Relaxed structures: Ta2CN

Films of Ta2CN with (11-20) faces were cut to different thicknesses. Each has the bulk's composition, and bare surfaces. The in-plane lattice was held at the bulk's, and all atoms relaxed.

Ta2CN (P-6m2), relaxed in r2SCAN:
{"group": "P-6m2", "cell": {"a": 2.99, "c": 11.476}, "sites": [["C", "2i", "2/3", "1/3", 0.1277], ["N", "2i", "2/3", "1/3", 0.3783], ["Ta", "1a", 0, 0, 0], ["Ta", "1b", 0, 0, 0.5], ["Ta", "2g", 0, 0, 0.2483]]}

Ta2CN (P-6m2), relaxed in PBEsol:
{"group": "P-6m2", "cell": {"a": 2.974, "c": 11.43}, "sites": [["C", "2i", "2/3", "1/3", 0.1277], ["N", "2i", "2/3", "1/3", 0.3784], ["Ta", "1a", 0, 0, 0], ["Ta", "1b", 0, 0, 0.5], ["Ta", "2g", 0, 0, 0.2488]]}

The (11-20) surface of Ta2CN (P-6m2), 4.5 Å film, relaxed in r2SCAN:
24
Lattice="11.4759 0 0 0 5.1795 0 0 0 15.9744" pbc="T T F"
Ta 2.879 2.749 6.607
Ta 5.738 2.658 6.612
Ta 8.597 2.749 6.607
Ta 0 2.772 6.59
C 1.47 4.238 6.63
C 10.006 4.238 6.63
N 4.354 4.166 6.671
N 7.122 4.166 6.671
Ta 0 0.004 7.987
N 4.363 1.65 7.987
N 7.113 1.65 7.987
C 1.48 1.758 7.987
C 9.996 1.758 7.987
Ta 2.886 5.142 7.987
Ta 5.738 5.121 7.987
Ta 8.59 5.142 7.987
C 1.47 4.238 9.344
N 4.354 4.166 9.303
N 7.122 4.166 9.303
C 10.006 4.238 9.344
Ta 2.879 2.749 9.368
Ta 5.738 2.658 9.363
Ta 8.597 2.749 9.368
Ta 0 2.772 9.385

The (11-20) surface of Ta2CN (P-6m2), 4.5 Å film, relaxed in PBEsol:
24
Lattice="11.4299 0 0 0 5.1517 0 0 0 15.9744" pbc="T T F"
Ta 5.715 2.644 6.62
Ta 0 2.743 6.588
Ta 2.866 2.719 6.611
Ta 8.564 2.719 6.611
C 1.462 4.215 6.647
C 9.968 4.215 6.647
N 4.334 4.144 6.68
N 7.096 4.144 6.68
Ta 0 0.009 7.987
N 4.337 1.656 7.987
N 7.093 1.656 7.987
C 1.467 1.757 7.987
C 9.963 1.757 7.987
Ta 2.878 5.122 7.987
Ta 5.715 5.106 7.987
Ta 8.552 5.122 7.987
N 4.334 4.144 9.295
N 7.096 4.144 9.295
C 1.462 4.215 9.328
C 9.968 4.215 9.328
Ta 5.715 2.644 9.354
Ta 0 2.743 9.386
Ta 2.866 2.719 9.363
Ta 8.564 2.719 9.363

The (11-20) surface of Ta2CN (P-6m2), 5.9 Å film, relaxed in r2SCAN:
32
Lattice="11.4759 0 0 0 5.1795 0 0 0 17.4617" pbc="T T F"
Ta 0 2.786 6.572
Ta 2.86 2.757 6.614
Ta 8.616 2.757 6.614
Ta 5.738 2.717 6.656
C 1.466 4.22 6.651
N 4.339 4.16 6.72
N 7.137 4.16 6.72
C 10.01 4.22 6.651
C 1.476 1.728 7.91
N 4.351 1.688 7.934
N 7.125 1.688 7.934
C 10 1.728 7.91
Ta 5.738 5.141 7.986
Ta 0 5.166 7.989
Ta 2.872 5.167 7.988
Ta 8.604 5.167 7.988
Ta 0 2.576 9.472
Ta 2.872 2.577 9.474
Ta 5.738 2.551 9.476
Ta 8.604 2.577 9.474
N 4.351 4.278 9.527
N 7.125 4.278 9.527
C 1.476 4.318 9.552
C 10 4.318 9.552
N 4.339 1.57 10.741
N 7.137 1.57 10.741
Ta 5.738 0.127 10.805
Ta 2.86 0.167 10.848
Ta 8.616 0.167 10.848
C 1.466 1.63 10.81
C 10.01 1.63 10.81
Ta 0 0.196 10.889

The (11-20) surface of Ta2CN (P-6m2), 5.9 Å film, relaxed in PBEsol:
32
Lattice="11.4299 0 0 0 5.1517 0 0 0 17.4617" pbc="T T F"
Ta 2.856 2.72 6.621
Ta 8.574 2.72 6.621
Ta 0 2.75 6.574
Ta 5.715 2.689 6.665
N 4.319 4.139 6.723
N 7.111 4.139 6.723
C 1.458 4.19 6.668
C 9.972 4.19 6.668
C 1.464 1.733 7.936
C 9.966 1.733 7.936
N 4.325 1.694 7.963
N 7.105 1.694 7.963
Ta 0 5.145 7.987
Ta 2.866 5.145 7.984
Ta 5.715 5.126 7.983
Ta 8.564 5.145 7.984
Ta 0 2.569 9.475
Ta 2.866 2.569 9.478
Ta 5.715 2.551 9.479
Ta 8.564 2.569 9.478
C 1.464 4.309 9.526
N 4.325 4.27 9.498
N 7.105 4.27 9.498
C 9.966 4.309 9.526
N 4.319 1.563 10.738
N 7.111 1.563 10.738
Ta 2.856 0.144 10.841
Ta 5.715 0.113 10.797
Ta 8.574 0.144 10.841
C 1.458 1.615 10.793
C 9.972 1.615 10.793
Ta 0 0.175 10.887

The (11-20) surface of Ta2CN (P-6m2), 7.4 Å film, relaxed in r2SCAN:
40
Lattice="11.4759 0 0 0 5.1795 0 0 0 18.9489" pbc="T T F"
Ta 0 2.783 6.552
Ta 2.881 2.764 6.609
Ta 8.594 2.764 6.609
C 1.477 4.208 6.624
C 9.999 4.208 6.624
Ta 5.738 2.705 6.656
N 4.354 4.169 6.733
N 7.122 4.169 6.733
C 1.469 1.719 7.884
C 10.007 1.719 7.884
N 4.344 1.694 7.963
N 7.132 1.694 7.963
Ta 0 5.161 7.966
Ta 2.868 5.169 7.999
Ta 5.738 5.164 8.008
Ta 8.608 5.169 7.999
Ta 0 2.573 9.474
Ta 2.868 2.575 9.474
Ta 5.738 2.56 9.474
Ta 8.608 2.575 9.474
C 1.464 4.334 9.474
N 4.337 4.328 9.474
N 7.139 4.328 9.474
C 10.012 4.334 9.474
Ta 2.868 5.169 10.95
Ta 5.738 5.164 10.941
Ta 8.608 5.169 10.95
N 4.344 1.694 10.986
N 7.132 1.694 10.986
Ta 0 5.161 10.983
C 1.469 1.719 11.065
C 10.007 1.719 11.065
N 4.354 4.169 12.216
N 7.122 4.169 12.216
Ta 5.738 2.705 12.293
Ta 2.881 2.764 12.339
Ta 8.594 2.764 12.339
C 1.477 4.208 12.325
C 9.999 4.208 12.325
Ta 0 2.783 12.397

The (11-20) surface of Ta2CN (P-6m2), 7.4 Å film, relaxed in PBEsol:
40
Lattice="11.4299 0 0 0 5.1517 0 0 0 18.9489" pbc="T T F"
Ta 2.876 2.726 6.617
Ta 8.554 2.726 6.617
Ta 0 2.752 6.553
Ta 5.715 2.674 6.665
N 4.334 4.144 6.744
N 7.095 4.144 6.744
C 1.467 4.184 6.651
C 9.963 4.184 6.651
C 1.456 1.725 7.91
C 9.974 1.725 7.91
N 4.32 1.693 7.986
N 7.11 1.693 7.986
Ta 0 5.138 7.967
Ta 2.859 5.142 7.995
Ta 5.715 5.141 8.009
Ta 8.571 5.142 7.995
Ta 0 2.568 9.474
Ta 2.858 2.571 9.474
Ta 5.715 2.555 9.474
Ta 8.572 2.571 9.474
C 1.454 4.316 9.474
N 4.315 4.309 9.474
N 7.115 4.309 9.474
C 9.976 4.316 9.474
Ta 5.715 5.141 10.94
C 1.456 1.725 11.039
N 4.32 1.693 10.963
N 7.11 1.693 10.963
C 9.974 1.725 11.039
Ta 0 5.138 10.982
Ta 2.859 5.142 10.954
Ta 8.571 5.142 10.954
N 4.334 4.144 12.205
N 7.095 4.144 12.205
Ta 2.876 2.726 12.332
Ta 5.715 2.674 12.284
Ta 8.554 2.726 12.332
C 1.467 4.184 12.298
C 9.963 4.184 12.298
Ta 0 2.752 12.396
